Relaxed structures: Ca2TaSnO6

In Ca2TaSnO6 at 2.5 GPa, every Sn atom was replaced by Ti, Zr, Hf or Pb. Each began in the structure of Ca2TaSnO6, and the atoms and the lattice relaxed at 2.5 GPa within its symmetry.

Ca2TaTiO6 (P4/mmm), at 2.5 GPa, relaxed in LDA (VASP):
{"group": "P4/mmm", "cell": {"a": 5.472, "c": 3.887}, "sites": [["Ca", "2e", 0, 0.5, 0.5], ["O", "1b", 0, 0, 0.5], ["O", "1d", 0.5, 0.5, 0.5], ["O", "4j", 0.2482, 0.2482, 0], ["Ta", "1c", 0.5, 0.5, 0], ["Ti", "1a", 0, 0, 0]]}

Ca2TaZrO6 (P4/mmm), at 2.5 GPa, relaxed in LDA (VASP):
{"group": "P4/mmm", "cell": {"a": 5.653, "c": 3.997}, "sites": [["Ca", "2e", 0, 0.5, 0.5], ["O", "1b", 0, 0, 0.5], ["O", "1d", 0.5, 0.5, 0.5], ["O", "4j", 0.255, 0.255, 0], ["Ta", "1c", 0.5, 0.5, 0], ["Zr", "1a", 0, 0, 0]]}

Ca2TaHfO6 (P4/mmm), at 2.5 GPa, relaxed in LDA (VASP):
{"group": "P4/mmm", "cell": {"a": 5.625, "c": 3.978}, "sites": [["Ca", "2e", 0, 0.5, 0.5], ["Hf", "1a", 0, 0, 0], ["O", "1b", 0, 0, 0.5], ["O", "1d", 0.5, 0.5, 0.5], ["O", "4j", 0.2532, 0.2532, 0], ["Ta", "1c", 0.5, 0.5, 0]]}

Ca2TaPbO6 (P4/mmm), at 2.5 GPa, relaxed in LDA (VASP):
{"group": "P4/mmm", "cell": {"a": 5.878, "c": 4.066}, "sites": [["Ca", "2e", 0, 0.5, 0.5], ["O", "1b", 0, 0, 0.5], ["O", "1d", 0.5, 0.5, 0.5], ["O", "4j", 0.2681, 0.2681, 0], ["Pb", "1a", 0, 0, 0], ["Ta", "1c", 0.5, 0.5, 0]]}
